Computed properties of NbCo4Cu (F-43m)

The starting structure is a calculated one from the Alexandria database (agm001172934).

How was it computed?
The geometry is from r2SCAN (VASP, 500 eV cutoff) under symmetry constraints. Single-point runs followed with OFR2 (VASP). Values from PBEsol (VASP) and the machine-learned potential MACE-MPA-0 follow a separate relaxation.

Computing times, on virtual CPUs of a shared AMD EPYC server
Method | k-points | One run
r2SCAN (VASP) | 10×10×10 | not given
PBEsol (VASP) | 10×10×10 | not given
OFR2 (VASP) | 10×10×10 | not given
SCAN (GPAW) | 10×10×10 | 3.9 min on 8 CPUs
MACE-MPA-0 | n/a | under 1 s on 1 CPU
PBEsol+DMFT (w2dynamics) | 8×8×8 | not given
One run is the wall time to compute the 6-atom cell from scratch, at fixed geometry with those k-points, plus any analysis of its bands, orbitals and charges, which differs between methods. DMFT's k-points and times are for primitive cells, which can have fewer atoms, and one run covers its bands and all the iterations of its loop.

r2SCAN tends to overstate a metal's moments. Optical values are for the mean permittivity over polarisations, from direct transitions, broadened by 0.1 eV or more, and lack excitons, local fields and phonons. They have a k-mesh of their own (16×16×16), which can leave them a few per cent off. Free electrons have Gaussian fillings of 0.2 eV here, and an assumed damping of 0.1 eV. In tests on known metals, the reflectance of orange or red light was typically 5 points off, but up to 30 in coloured ones such as copper and gold. In tests on known crystals, the index and extinction at 193 nm were typically 0.1 off, and at times 0.6. OFR2 is an orbital-free form of r2SCAN, made for metals, which takes the density's Laplacian in place of the kinetic energy density. The spins were started parallel, and another order may lie lower. The k-mesh alone can make changes of about 3% in the density of states, so its trend here is hardly resolved.

Where are the atoms?
Cubic, F-43m (No. 216), with a = 6.627 Å
Co 16e (0.125, 0.125, 0.625)
Cu 4c (1/4, 1/4, 1/4)
Nb 4a (0, 0, 0)

What is known of its stability?
At 0 K, MACE-MPA-0 finds no imaginary vibration in a supercell of 48 atoms.

What does the calculation predict?
Property | Method and value
Formation energy (eV/atom) | r2SCAN gives −0.005, PBEsol gives −0.078, MACE-MPA-0 gives −0.045
Spin moment per atom (μB) | r2SCAN gives 0.91, PBEsol gives 0.46, OFR2 gives 0.63
Volume per atom (Å³) | r2SCAN gives 12.13, PBEsol gives 11.53, MACE-MPA-0 gives 12.14
Reflectance at 589 nm (%) | r2SCAN gives 59.6, PBEsol gives 62.6
Refractive index at 589 nm | r2SCAN gives 3.33, PBEsol gives 3.33
Extinction coefficient at 193 nm | r2SCAN gives 2.17, PBEsol gives 2.31
Bulk modulus (GPa) | MACE-MPA-0 gives 207

It has no band gap in r2SCAN, and the states at the Fermi level are mainly Co d. In GPAW, PBEsol gives an extinction coefficient at 193 nm of 2.07 (while in VASP it gives 2.31). Dynamical mean-field theory (PBEsol+DMFT in w2dynamics; U = 7.3 eV and J = 0.88 eV on Co d; U = 3 eV and J = 0.48 eV on Nb d) describes the paramagnet at 600 K. Such results depend on U and J. The paramagnet is a Fermi liquid. It has a mass enhancement of 1.7 and no large unscreened d moment.